Relaxed structures: Pt3SSe5

The amount of Cl in Pt3SSe5 was varied, by putting it in place of one Se atom (site 4 of 5) in cells of 36 and 9 atoms. In each cell the atoms and the lattice relaxed.

Pt3SSe5 (P3m1), relaxed in vdW-DF-cx (Quantum ESPRESSO):
{"group": "P3m1", "cell": {"a": 3.734, "c": 14.491}, "sites": [["Pt", "1a", 0, 0, 0.3386], ["Pt", "1a", 0, 0, 0.6597], ["Pt", "1a", 0, 0, 0.9989], ["S", "1b", "1/3", "2/3", 0.5799], ["Se", "1b", "1/3", "2/3", 0.2493], ["Se", "1b", "1/3", "2/3", 0.9094], ["Se", "1c", "2/3", "1/3", 0.0885], ["Se", "1c", "2/3", "1/3", 0.428], ["Se", "1c", "2/3", "1/3", 0.7479]]}

Cl substituting for Se (site 4 of 5) in Pt3SSe5 (P3m1), 5% Cl, relaxed in PBE+D3(BJ) (GPAW):
{"group": "P3m1", "cell": {"a": 7.473, "c": 14.412}, "sites": [["Cl", "1a", 0, 0, 0.0881], ["Pt", "1c", "2/3", "1/3", 0.3412], ["Pt", "1c", "2/3", "1/3", 0.6607], ["Pt", "1c", "2/3", "1/3", 0.9975], ["Pt", "3d", 0.1666, 0.3332, 0.6598], ["Pt", "3d", 0.1668, 0.3337, 0.3399], ["Pt", "3d", 0.1694, 0.3387, 0.9953], ["S", "1b", "1/3", "2/3", 0.5795], ["S", "3d", 0.3342, 0.1671, 0.5801], ["Se", "1a", 0, 0, 0.4297], ["Se", "1a", 0, 0, 0.7488], ["Se", "1b", "1/3", "2/3", 0.25], ["Se", "1b", "1/3", "2/3", 0.9073], ["Se", "3d", 0.0006, 0.5003, 0.4303], ["Se", "3d", 0.0011, 0.5006, 0.0876], ["Se", "3d", 0.0022, 0.5011, 0.7493], ["Se", "3d", 0.3339, 0.1669, 0.9064], ["Se", "3d", 0.3359, 0.1679, 0.2502]]}

Cl substituting for Se (site 4 of 5) in Pt3SSe5 (P3m1), 20% Cl, relaxed in PBE+D3(BJ) (GPAW):
9
Lattice="1.8603 -3.2221 0 -3.7205 0 0 0 0 -14.7662" pbc="T T T"
Pt 0 0 -14.524
Se -1.86 -1.074 -13.289
Se 0 -2.148 -11.057
Pt 0 0 -9.75
S -1.86 -1.074 -8.597
Se 0 -2.148 -6.429
Pt 0 0 -5.135
Se -1.86 -1.074 -3.82
Cl 0 -2.148 -1.23

Cl substituting for Se (site 4 of 5) in Pt3SSe5 (P3m1), 20% Cl, relaxed in vdW-DF-cx (Quantum ESPRESSO):
9
Lattice="1.8556 -3.2141 0 -3.7113 0 0 0 0 -14.9266" pbc="T T T"
Pt 0 0 -14.674
Se -1.856 -1.071 -13.443
Se 0 -2.143 -11.167
Pt 0 0 -9.86
S -1.856 -1.071 -8.703
Se 0 -2.143 -6.491
Pt 0 0 -5.198
Se -1.856 -1.071 -3.882
Cl 0 -2.143 -1.216
